Relaxed structures: LaZr2CrN4

In LaZr2CrN4, one N atom in 16 (next to 1 Cr) was replaced by O or P. All runs used one cell of 32 atoms, in which the atoms and the lattice relaxed.

LaZr2CrN4 (P21/m), relaxed in r2SCAN:
{"group": "P2_1/m", "cell": {"a": 3.303, "b": 11.088, "c": 5.874, "beta": 106.32}, "sites": [["Cr", "2e", 0.1668, 0.75, 0.3338], ["La", "2e", 0.0928, 0.25, 0.1855], ["N", "2a", 0, 0, 0], ["N", "2e", 0.4214, 0.25, 0.8424], ["N", "4f", 0.2628, 0.6156, 0.5258], ["Zr", "4f", 0.3681, 0.0451, 0.736]]}

LaZr2CrN4 (P21/m), relaxed in PBEsol:
{"group": "P2_1/m", "cell": {"a": 3.266, "b": 10.99, "c": 5.845, "beta": 106.22}, "sites": [["Cr", "2e", 0.167, 0.75, 0.3343], ["La", "2e", 0.0942, 0.25, 0.1883], ["N", "2a", 0, 0, 0], ["N", "2e", 0.4224, 0.25, 0.8445], ["N", "4f", 0.2634, 0.6164, 0.5269], ["Zr", "4f", 0.3687, 0.0447, 0.7374]]}

LaZr2CrN4 (P21/m), relaxed in HSE06:
{"group": "P2_1/m", "cell": {"a": 3.303, "b": 11.024, "c": 5.834, "beta": 106.41}, "sites": [["Cr", "2e", 0.1626, 0.75, 0.326], ["La", "2e", 0.0933, 0.25, 0.1868], ["N", "2a", 0, 0, 0], ["N", "2e", 0.4236, 0.25, 0.8467], ["N", "4f", 0.2618, 0.6152, 0.5234], ["Zr", "4f", 0.3671, 0.0462, 0.7341]]}

LaZr2CrN4 (P21/m), relaxed in HISS:
{"group": "P2_1/m", "cell": {"a": 3.312, "b": 10.995, "c": 5.83, "beta": 106.46}, "sites": [["Cr", "2e", 0.1539, 0.75, 0.3072], ["La", "2e", 0.1034, 0.25, 0.2056], ["N", "2a", 0, 0, 0], ["N", "2e", 0.4376, 0.25, 0.8731], ["N", "4f", 0.2617, 0.6132, 0.5241], ["Zr", "4f", 0.3654, 0.0489, 0.7326]]}

O substituting for N (next to 1 Cr) in LaZr2CrN4 (P21/m), 1 in 16, relaxed in r2SCAN:
32
Lattice="1.6474 5.6369 -0.0091 -6.5931 0.001 -0.0002 3.2968 -0.0185 11.0897" pbc="T T T"
N 1.647 5.631 -0.008
Zr -3.298 4.151 0.506
Zr 0 4.153 0.486
N -4.946 2.669 1.279
N -1.647 2.668 1.28
La -3.298 1.057 2.773
La 0.001 1.057 2.76
Cr -1.633 3.757 2.768
Cr 1.631 3.761 2.766
N -3.296 4.755 2.769
N -0.004 4.759 2.763
N -1.652 2.652 4.269
N 1.651 2.654 4.268
Zr -0.002 4.134 5.041
Zr -3.297 4.16 4.965
N -3.303 -0.005 5.55
N 0.007 -0.006 5.537
Zr -1.625 1.455 6.043
Zr 1.625 1.454 6.04
O -3.3 3.003 6.793
N -0.001 2.961 6.827
N -1.635 0.847 8.31
N 1.637 0.859 8.306
Cr -3.29 1.832 8.325
Cr -0.003 1.866 8.307
La -1.647 4.57 8.363
La 1.645 4.575 8.372
N -0.001 2.957 9.806
N 3.298 2.965 9.792
Zr -1.65 1.468 10.581
Zr 1.652 1.473 10.575
N 0.002 -0.018 11.084

O substituting for N (next to 1 Cr) in LaZr2CrN4 (P21/m), 1 in 16, relaxed in PBEsol:
32
Lattice="1.6294 5.6067 -0.0098 -6.5197 0.0006 0.0001 3.2597 -0.0196 11.0031" pbc="T T T"
N -4.891 5.598 -0.01
Zr -3.261 4.131 0.498
Zr 0 4.132 0.479
N -4.892 2.645 1.277
N -1.629 2.645 1.276
La -3.261 1.063 2.748
La 0.001 1.063 2.737
Cr -1.615 3.731 2.744
Cr 1.612 3.735 2.743
N -3.258 4.728 2.749
N -0.003 4.746 2.741
N -1.632 2.638 4.223
N 1.631 2.64 4.223
Zr -3.26 4.145 4.945
Zr -0.001 4.121 5.003
N -3.267 -0.003 5.5
N 0.007 -0.004 5.491
Zr -1.612 1.448 5.991
Zr 1.61 1.448 5.991
O -3.26 2.994 6.745
N 0 2.951 6.779
N -1.62 0.831 8.248
N 1.62 0.845 8.245
Cr -0.005 1.859 8.241
Cr -3.252 1.831 8.253
La -1.629 4.534 8.303
La 1.627 4.537 8.312
N -0.002 2.94 9.724
N 3.26 2.944 9.709
Zr -1.634 1.45 10.501
Zr 1.634 1.454 10.495
N 1.63 5.584 10.99

O substituting for N (next to 1 Cr) in LaZr2CrN4 (P21/m), 1 in 16, relaxed in HSE06:
32
Lattice="1.6477 5.6059 -0.0193 -6.5973 0.0019 -0.0004 3.2992 -0.0391 11.0099" pbc="T T T"
Zr -3.302 4.123 0.517
Zr -0.001 4.131 0.481
N -4.948 2.67 1.261
N -1.652 2.673 1.265
Cr -1.639 3.781 2.747
Cr 1.635 3.779 2.741
N -3.297 4.822 2.73
N 0.001 4.771 2.736
La -3.297 1.062 2.785
La 0.004 1.058 2.751
N 1.652 2.626 4.247
N -1.654 2.616 4.25
Zr -3.296 4.111 4.862
Zr -0.006 4.083 4.974
N -3.298 -0.013 5.523
N 0 -0.017 5.502
Zr -1.621 1.436 6
Zr 1.618 1.431 5.995
O -3.3 2.975 6.744
N -0.004 2.913 6.775
N -1.638 0.786 8.246
N 1.639 0.804 8.239
Cr -0.002 1.795 8.248
Cr -3.294 1.751 8.25
La -1.649 4.505 8.294
La 1.646 4.532 8.307
N -0.003 2.911 9.735
N 3.302 2.912 9.722
Zr -1.648 1.448 10.49
Zr 1.649 1.461 10.485
N 1.657 5.56 10.968
N 4.94 5.562 10.985

P substituting for N (next to 1 Cr) in LaZr2CrN4 (P21/m), 1 in 16, spin-polarized, relaxed in r2SCAN:
32
Lattice="1.6458 5.7042 -0.0236 -6.5885 0.0016 0.0009 3.2928 -0.0462 11.4853" pbc="T T T"
N -4.941 5.652 0.001
Zr 0.003 4.144 0.529
Zr -3.296 4.16 0.557
N -4.934 2.645 1.314
N -1.653 2.642 1.312
N -3.291 4.822 2.747
La -0.001 1.063 2.847
Cr -1.605 3.767 2.82
Cr 1.603 3.762 2.828
N -0.003 4.821 2.829
La -3.293 1.075 2.882
N -1.621 2.688 4.36
N 1.616 2.679 4.367
Zr -3.292 4.31 4.941
Zr -0.006 4.21 5.182
N -3.268 0.085 5.521
N -0.029 0.064 5.534
Zr -1.619 1.494 6.136
Zr 1.612 1.485 6.129
N -0.001 2.945 6.979
P -3.304 3.23 7.133
Cr 0.015 1.905 8.577
N -1.642 0.845 8.655
N 1.64 0.818 8.673
Cr -3.312 1.787 8.733
La 1.613 4.623 8.949
La -1.614 4.581 8.953
N -0.003 2.895 10.219
N 3.294 2.901 10.245
Zr -1.644 1.431 10.993
Zr 1.638 1.418 10.995
N 1.644 5.607 11.461

P substituting for N (next to 1 Cr) in LaZr2CrN4 (P21/m), 1 in 16, spin-polarized, relaxed in PBEsol:
32
Lattice="1.6357 5.6535 -0.0288 -6.5468 0.0011 -0.0003 3.2739 -0.0576 11.2524" pbc="T T T"
N -4.91 5.612 -0.01
Zr -3.273 4.121 0.527
Zr -0.001 4.124 0.506
N -4.909 2.632 1.301
N -1.638 2.63 1.295
N -3.271 4.751 2.701
La -3.27 1.035 2.837
La -0.001 1.024 2.768
Cr -1.609 3.72 2.761
Cr 1.607 3.722 2.764
N -0.002 4.746 2.766
N -1.614 2.671 4.269
N 1.61 2.676 4.275
Zr -3.269 4.283 4.86
Zr -0.008 4.14 5.073
N -3.258 0.077 5.405
N -0.016 0.053 5.427
Zr -1.604 1.456 6.027
Zr 1.599 1.47 6.035
N 0 2.935 6.904
P -3.272 3.186 6.996
Cr 0.008 1.864 8.41
N 1.619 0.837 8.464
N -1.619 0.857 8.451
Cr -3.283 1.753 8.548
La -1.588 4.537 8.746
La 1.594 4.572 8.734
N 0.004 2.865 9.971
N 3.273 2.863 10.008
Zr -1.626 1.404 10.772
Zr 1.625 1.395 10.771
N 1.636 5.546 11.211

P substituting for N (next to 1 Cr) in LaZr2CrN4 (P21/m), 1 in 16, spin-polarized, relaxed in HSE06 (doubtful):
32
Lattice="1.6467 5.6638 -0.0537 -6.5799 -0.0019 0.0009 3.2884 -0.104 11.6569" pbc="T T T"
N -4.909 5.582 -0.026
Zr -0.006 4.096 0.537
Zr -3.284 4.092 0.602
N -4.915 2.583 1.28
N -1.66 2.581 1.295
La 0.016 1.092 2.819
Cr -1.479 3.785 2.837
Cr 1.47 3.776 2.842
N -3.279 4.769 2.775
N -0.015 5.05 2.793
La -3.288 1.174 2.908
N -1.641 2.642 4.428
N 1.635 2.647 4.435
Zr -3.283 4.288 4.943
Zr -0.014 4.155 5.224
N -0.008 0.044 5.601
N -3.288 0.069 5.579
Zr 1.602 1.486 6.128
Zr -1.602 1.486 6.153
N -0.007 2.87 6.999
P -3.294 3.194 7.201
Cr 0.047 1.825 8.686
N -1.671 0.713 8.835
Cr -3.327 1.675 8.842
N 1.67 0.655 8.918
La 1.614 4.501 9.121
La -1.616 4.407 9.163
N 0.006 2.785 10.419
N 3.288 2.784 10.405
Zr -1.637 1.324 11.165
Zr 1.639 1.326 11.176
N 1.63 5.471 11.584

P substituting for N (next to 1 Cr) in LaZr2CrN4 (P21/m), 1 in 16, spin-polarized, relaxed in HISS (doubtful):
32
Lattice="1.6578 5.6253 -0.0895 -6.6047 -0.0077 -0.0137 3.3262 -0.1794 11.8788" pbc="T T T"
N -4.935 5.503 -0.065
N -1.648 5.514 -0.081
Zr -3.304 4.092 0.534
Zr 0.008 4.032 0.594
N -4.977 2.587 1.22
N -1.615 2.583 1.265
N 0.007 4.744 2.788
N -3.312 5.065 2.757
La -0.007 1.183 2.891
Cr -1.789 3.766 2.866
Cr 1.788 3.778 2.855
La -3.268 1.105 2.989
N -1.602 2.651 4.518
N 1.601 2.653 4.47
Zr -3.329 4.242 5.045
Zr -0.018 4.135 5.222
N -3.254 0.105 5.613
N -0.029 0.066 5.626
Zr 1.616 1.527 6.14
Zr -1.58 1.502 6.21
N -0.01 2.852 7.026
P -3.307 3.136 7.284
Cr 0.226 1.582 8.71
Cr -3.404 1.532 8.947
N -1.619 0.609 9.126
La -1.561 4.167 9.259
La 1.644 4.3 9.307
N 1.709 0.368 9.393
N 3.325 2.659 10.63
N 0.042 2.711 10.664
Zr -1.61 1.25 11.317
Zr 1.654 1.187 11.405
